Monoclinic Pt5Zn from first principles

The starting structure is a calculated one from the Alexandria database (agm002324930).

Method
The DFT code relaxed the cell in r2SCAN, with the DFT code's soft PAW datasets, plane waves to 500 eV, Gaussian smearing of 0.1 eV. A copy was also relaxed with the hybrid HSE06, PBEsol and the machine-learned potential MACE-MPA-0.

Computing times, on virtual CPUs of a shared Intel Xeon server
Method | k-points | One run
r2SCAN | 14×7×14 | 2.3 min on 2 CPUs
PBEsol | 14×7×14 | 3.1 min on 1 CPU
r2SCAN+SOC | 14×7×14 | 2.1 min on 6 CPUs
HSE06 | 11×6×11 | 1.8 min on 8 CPUs
MACE-MPA-0 | n/a | under 1 s on 1 CPU
One run is the wall time to compute the 6-atom cell from scratch, at fixed geometry with those k-points, plus any analysis of its bands, orbitals and charges, which differs between methods.

HSE06 tends to make a metal's bands too wide and its moments too large, so a GGA is often nearer to measurement. The density of states is a broadened average over interpolated bands, and can be 20% or more from the value at the Fermi level itself.

Properties
Property | r2SCAN | HSE06 | PBEsol | MACE-MPA-0
Formation energy (eV/atom) | −0.248 | −0.301 | −0.220 | −0.218
Volume per atom (Å³) | 14.98 | 14.89 | 14.73 | 15.30
Bulk modulus (GPa) | n/a | n/a | 258 | 229
Density of states at E_F (states/eV per atom) | 0.90 | 0.64 | 0.95 | n/a
Shear modulus (GPa) | n/a | n/a | 81 | 63
Debye temperature from elasticity (K) | n/a | n/a | 278 | 247
Highest phonon at Γ (cm⁻¹) | 200 | n/a | 203 | 184

It has no band gap in r2SCAN, and the states at the Fermi level are mainly Pt d. It has none in HSE06 either.

Stability
At 0 K, r2SCAN finds no imaginary vibration at the zone centre.

Structure
The crystal is monoclinic (C2/m). Its primitive cell in extended XYZ format, in Å:
6
Lattice="0 2.7729 0 -1.3345 0 5.3433 6.0608 -1.3864 0.0168" pbc="T T T"
Zn -0.667 0 2.672
Pt 0 0 0
Pt 3.148 0 3.582
Pt 1.578 1.386 1.779
Pt 3.895 0 0.953
Pt 0.831 1.386 4.407